Relaxed structures: In6P5As

Biaxial strain was applied to In6P5As in the (001) plane. Positive strain is tensile. The atoms and the rest of the lattice relaxed, so that the only stress is the imposed one.

In6P5As (C222), -2.4% biaxial strain in the (001) plane, relaxed in r2SCAN (VASP):
{"group": "C222", "cell": {"a": 5.797, "b": 17.38, "c": 6.091}, "sites": [["As", "2c", 0, 0.5, 0.5], ["In", "4k", 0.25, 0.25, 0.7473], ["In", "8l", 0.2458, 0.0852, 0.2448], ["P", "2a", 0, 0, 0], ["P", "4g", 0, 0.3318, 0], ["P", "4h", 0, 0.167, 0.5]]}

In6P5As (C222), -2.4% biaxial strain in the (001) plane, relaxed in PBEsol (VASP):
{"group": "C222", "cell": {"a": 5.772, "b": 17.31, "c": 6.069}, "sites": [["As", "2c", 0, 0.5, 0.5], ["In", "4k", 0.25, 0.25, 0.7472], ["In", "8l", 0.2456, 0.0853, 0.2445], ["P", "2a", 0, 0, 0], ["P", "4g", 0, 0.3317, 0], ["P", "4h", 0, 0.167, 0.5]]}

In6P5As (C222), -1.2% biaxial strain in the (001) plane, relaxed in r2SCAN (VASP):
{"group": "C222", "cell": {"a": 5.868, "b": 17.594, "c": 6.015}, "sites": [["As", "2c", 0, 0.5, 0.5], ["In", "4k", 0.25, 0.25, 0.7474], ["In", "8l", 0.2458, 0.0852, 0.2448], ["P", "2a", 0, 0, 0], ["P", "4g", 0, 0.3319, 0], ["P", "4h", 0, 0.1671, 0.5]]}

In6P5As (C222), -1.2% biaxial strain in the (001) plane, relaxed in PBEsol (VASP):
{"group": "C222", "cell": {"a": 5.843, "b": 17.523, "c": 5.992}, "sites": [["As", "2c", 0, 0.5, 0.5], ["In", "4k", 0.25, 0.25, 0.7472], ["In", "8l", 0.2456, 0.0853, 0.2445], ["P", "2a", 0, 0, 0], ["P", "4g", 0, 0.3318, 0], ["P", "4h", 0, 0.167, 0.5]]}

In6P5As (C222), +1.2% biaxial strain in the (001) plane, relaxed in r2SCAN (VASP):
{"group": "C222", "cell": {"a": 6.011, "b": 18.021, "c": 5.861}, "sites": [["As", "2c", 0, 0.5, 0.5], ["In", "4k", 0.25, 0.25, 0.7475], ["In", "8l", 0.2458, 0.0851, 0.2448], ["P", "2a", 0, 0, 0], ["P", "4g", 0, 0.332, 0], ["P", "4h", 0, 0.1671, 0.5]]}

In6P5As (C222), +1.2% biaxial strain in the (001) plane, relaxed in PBEsol (VASP):
{"group": "C222", "cell": {"a": 5.985, "b": 17.948, "c": 5.835}, "sites": [["As", "2c", 0, 0.5, 0.5], ["In", "4k", 0.25, 0.25, 0.7474], ["In", "8l", 0.2456, 0.0852, 0.2445], ["P", "2a", 0, 0, 0], ["P", "4g", 0, 0.3319, 0], ["P", "4h", 0, 0.1671, 0.5]]}

In6P5As (C222), +2.4% biaxial strain in the (001) plane, relaxed in r2SCAN (VASP):
{"group": "C222", "cell": {"a": 6.082, "b": 18.235, "c": 5.781}, "sites": [["As", "2c", 0, 0.5, 0.5], ["In", "4k", 0.25, 0.25, 0.7476], ["In", "8l", 0.2458, 0.0851, 0.2448], ["P", "2a", 0, 0, 0], ["P", "4g", 0, 0.3321, 0], ["P", "4h", 0, 0.1672, 0.5]]}

In6P5As (C222), +2.4% biaxial strain in the (001) plane, relaxed in PBEsol (VASP):
{"group": "C222", "cell": {"a": 6.056, "b": 18.161, "c": 5.753}, "sites": [["As", "2c", 0, 0.5, 0.5], ["In", "4k", 0.25, 0.25, 0.7476], ["In", "8l", 0.2456, 0.0852, 0.2446], ["P", "2a", 0, 0, 0], ["P", "4g", 0, 0.332, 0], ["P", "4h", 0, 0.1672, 0.5]]}

In6P5As (C222), +2.4% biaxial strain in the (001) plane, other dimensions held, relaxed in r2SCAN (VASP):
{"group": "C222", "cell": {"a": 6.082, "b": 18.235, "c": 5.938}, "sites": [["As", "2c", 0, 0.5, 0.5], ["In", "4k", 0.25, 0.25, 0.7478], ["In", "8l", 0.2458, 0.0851, 0.245], ["P", "2a", 0, 0, 0], ["P", "4g", 0, 0.3321, 0], ["P", "4h", 0, 0.1672, 0.5]]}

In6P5As (C222), +2.4% biaxial strain in the (001) plane, other dimensions held, relaxed in PBEsol (VASP):
{"group": "C222", "cell": {"a": 6.056, "b": 18.161, "c": 5.914}, "sites": [["As", "2c", 0, 0.5, 0.5], ["In", "4k", 0.25, 0.25, 0.7474], ["In", "8l", 0.2456, 0.0852, 0.2446], ["P", "2a", 0, 0, 0], ["P", "4g", 0, 0.332, 0], ["P", "4h", 0, 0.1672, 0.5]]}
